Orthorhombic TiCoAg2Al2 from first principles

TiCoAg2Al2 was derived from TiCoPt2Al2 (Amm2; itself made from TiAl2 by substitution) by replacing Pt by Ag.

The geometry is from PBE (420 eV cutoff) under symmetry constraints. Values from the machine-learned potential PET-OMat-S follow a separate relaxation.

Computing times, on virtual CPUs of a shared Intel Xeon (Granite Rapids) server
Method | k-points | One run
PBE | 10×11×11 | 2.3 min on 2 CPUs
r2SCAN | 10×11×11 | 4.4 min on 1 CPU
PET-OMat-S | n/a | under 1 s on 1 CPU
One run is the wall time to compute the 6-atom cell from scratch, at fixed geometry with those k-points, plus any analysis of its bands, orbitals and charges, which differs between methods.

The properties listed below are for a state with no moment on Co. The density of states is a broadened average over interpolated bands, and can be 20% or more from the value at the Fermi level itself.

data_TiCoAg2Al2
_symmetry_space_group_name_H-M 'Amm2'
_symmetry_Int_Tables_number 38
_cell_length_a 4.303
_cell_length_b 4.195
_cell_length_c 10.151
_cell_angle_alpha 90
_cell_angle_beta 90
_cell_angle_gamma 90
loop_
_atom_site_label
_atom_site_fract_x
_atom_site_fract_y
_atom_site_fract_z
Al1 0 0 0.5109
Al2 0.5 0 0.0127
Ti1 0 0 0.8266
Co1 0 0 0.1461
Ag1 0.5 0 0.6641
Ag2 0.5 0 0.3396

Method | Formation energy (eV/atom) | Volume per atom (Å³) | Bulk modulus (GPa) | Density of states at E_F (states/eV per atom)
PBE | −0.106 | 15.27 | n/a | 0.61
PET-OMat-S | −0.110 | 15.29 | 113 | n/a

It has no band gap in PBE, and the states at the Fermi level are mainly Ti d and Co d. The force field EAM has no result, as it relaxes the crystal to another structure.

At 0 K, PET-OMat-S finds no imaginary vibration in a supercell of 48 atoms.